Relaxed structures: RhCu4Zn5

Films of RhCu4Zn5 with (101) faces were cut to different thicknesses. Each has the bulk's composition, and bare surfaces. Indices refer to the conventional cell of the ordered crystal (P4/mmm). On the cubic axes of the simpler crystal in which Cu and Rh aren't told apart, (101) is of the type {510}. The in-plane lattice was held at the bulk's, and all atoms relaxed.

The (101) surface of RhCu4Zn5 (P4/mmm), 5.8 Å film, relaxed in r2SCAN:
20
Lattice="14.5945 0 0 0 2.9722 0 0 0 18.2208" pbc="T T F"
Zn 0.75 1.486 6.315
Cu 8.613 0 6.968
Zn 3.992 1.486 7.082
Cu 11.219 0 7.289
Rh 13.848 0 7.601
Zn 6.702 1.486 7.552
Cu 2.132 0 7.784
Zn 9.662 1.486 8.558
Cu 5.08 0 8.754
Zn 12.277 1.486 8.987
Zn 0.502 1.486 9.234
Cu 7.699 0 9.467
Zn 3.117 1.486 9.662
Cu 10.647 0 10.437
Rh 13.526 0 10.62
Zn 6.077 1.486 10.669
Cu 1.56 0 10.931
Zn 8.788 1.486 11.139
Cu 4.166 0 11.253
Zn 12.029 1.486 11.906

The (101) surface of RhCu4Zn5 (P4/mmm), 5.8 Å film, relaxed in PBEsol:
20
Lattice="14.5407 0 0 0 2.9607 0 0 0 18.2208" pbc="T T F"
Zn 0.725 1.48 6.308
Cu 8.588 0 6.985
Zn 3.981 1.48 7.094
Cu 11.172 0 7.291
Zn 6.669 1.48 7.537
Rh 13.785 0 7.613
Cu 2.107 0 7.774
Zn 9.63 1.48 8.582
Cu 5.073 0 8.774
Zn 12.221 1.48 8.993
Zn 0.511 1.48 9.228
Cu 7.659 0 9.447
Zn 3.102 1.48 9.638
Cu 10.625 0 10.447
Rh 13.488 0 10.608
Zn 6.063 1.48 10.684
Cu 1.56 0 10.93
Zn 8.751 1.48 11.127
Cu 4.144 0 11.236
Zn 12.007 1.48 11.913

The (101) surface of RhCu4Zn5 (P4/mmm), 8.7 Å film, relaxed in r2SCAN:
30
Lattice="14.5945 0 0 0 2.9722 0 0 0 21.1195" pbc="T T F"
Zn 0.98 1.486 6.539
Cu 8.553 0 6.786
Cu 11.187 0 7.16
Zn 3.942 1.486 7.173
Zn 6.676 1.486 7.465
Rh 13.872 0 7.588
Cu 2.214 0 8.169
Zn 9.58 1.486 8.385
Cu 5.108 0 8.773
Zn 12.217 1.486 8.841
Zn 0.45 1.486 9.282
Cu 7.767 0 9.385
Zn 3.373 1.486 9.941
Cu 10.567 0 10.185
Rh 13.384 0 10.56
Zn 6.087 1.486 10.56
Cu 1.607 0 10.935
Zn 8.801 1.486 11.178
Cu 4.407 0 11.735
Zn 11.724 1.486 11.838
Cu 7.066 0 12.346
Zn 14.552 1.486 12.278
Zn 2.594 1.486 12.735
Cu 9.96 0 12.951
Rh 12.897 0 13.531
Zn 5.498 1.486 13.654
Zn 8.233 1.486 13.946
Cu 0.987 0 13.959
Cu 3.621 0 14.333
Zn 11.194 1.486 14.581

The (101) surface of RhCu4Zn5 (P4/mmm), 8.7 Å film, relaxed in PBEsol:
30
Lattice="14.5407 0 0 0 2.9607 0 0 0 21.1195" pbc="T T F"
Zn 0.982 1.48 6.563
Cu 8.532 0 6.798
Cu 11.146 0 7.159
Zn 3.921 1.48 7.174
Zn 6.645 1.48 7.449
Rh 13.806 0 7.599
Cu 2.209 0 8.198
Zn 9.55 1.48 8.401
Cu 5.093 0 8.773
Zn 12.158 1.48 8.852
Zn 0.445 1.48 9.282
Cu 7.726 0 9.365
Zn 3.379 1.48 9.953
Cu 10.525 0 10.2
Rh 13.335 0 10.56
Zn 6.065 1.48 10.56
Cu 1.604 0 10.92
Zn 8.75 1.48 11.167
Cu 4.403 0 11.754
Zn 11.684 1.48 11.837
Cu 7.036 0 12.347
Zn 14.512 1.48 12.267
Zn 2.579 1.48 12.719
Cu 9.92 0 12.922
Rh 12.864 0 13.521
Zn 5.484 1.48 13.67
Zn 8.208 1.48 13.945
Cu 0.983 0 13.961
Cu 3.597 0 14.321
Zn 11.148 1.48 14.556

The (101) surface of RhCu4Zn5 (P4/mmm), 11.6 Å film, relaxed in r2SCAN:
40
Lattice="14.5945 0 0 0 2.9722 0 0 0 24.0181" pbc="T T F"
Zn 1.04 1.486 6.523
Cu 8.528 0 6.707
Cu 11.189 0 7.116
Zn 3.927 1.486 7.122
Zn 6.693 1.486 7.524
Rh 13.982 0 7.646
Cu 2.228 0 8.171
Zn 9.55 1.486 8.288
Cu 5.066 0 8.737
Zn 12.252 1.486 8.765
Cu 7.786 0 9.409
Zn 0.516 1.486 9.384
Zn 3.35 1.486 9.949
Cu 10.569 0 10.047
Zn 6.077 1.486 10.527
Rh 13.346 0 10.55
Cu 1.653 0 11.112
Zn 8.85 1.486 11.146
Cu 4.4 0 11.735
Zn 11.632 1.486 11.764
Cu 7.169 0 12.283
Zn 14.531 1.486 12.254
Cu 9.916 0 12.907
Zn 2.719 1.486 12.872
Rh 12.818 0 13.468
Zn 5.492 1.486 13.491
Cu 1 0 13.971
Zn 8.219 1.486 14.069
Cu 3.783 0 14.61
Zn 11.053 1.486 14.634
Cu 6.503 0 15.281
Zn 13.912 1.486 15.253
Zn 2.019 1.486 15.73
Cu 9.341 0 15.847
Rh 12.181 0 16.372
Zn 4.876 1.486 16.494
Cu 0.38 0 16.902
Zn 7.642 1.486 16.896
Cu 3.041 0 17.311
Zn 10.529 1.486 17.495

The (101) surface of RhCu4Zn5 (P4/mmm), 11.6 Å film, relaxed in PBEsol:
40
Lattice="14.5407 0 0 0 2.9607 0 0 0 24.0181" pbc="T T F"
Zn 1.035 1.48 6.553
Cu 8.512 0 6.72
Cu 11.161 0 7.117
Zn 3.9 1.48 7.13
Zn 6.67 1.48 7.512
Rh 13.917 0 7.672
Cu 2.214 0 8.205
Zn 9.529 1.48 8.303
Cu 5.054 0 8.736
Zn 12.19 1.48 8.786
Cu 7.757 0 9.397
Zn 0.512 1.48 9.403
Zn 3.352 1.48 9.957
Cu 10.523 0 10.065
Zn 6.059 1.48 10.521
Rh 13.289 0 10.561
Cu 1.659 0 11.113
Zn 8.805 1.48 11.147
Cu 4.397 0 11.738
Zn 11.578 1.48 11.772
Zn 14.489 1.48 12.247
Cu 7.13 0 12.281
Cu 9.867 0 12.905
Zn 2.722 1.48 12.871
Rh 12.778 0 13.457
Zn 5.467 1.48 13.497
Cu 1.004 0 13.953
Zn 8.175 1.48 14.061
Cu 3.77 0 14.621
Zn 11.015 1.48 14.615
Zn 13.877 1.48 15.232
Cu 6.472 0 15.282
Zn 1.998 1.48 15.715
Cu 9.313 0 15.813
Rh 12.15 0 16.346
Zn 4.857 1.48 16.506
Cu 0.365 0 16.901
Zn 7.626 1.48 16.888
Cu 3.014 0 17.299
Zn 10.492 1.48 17.465
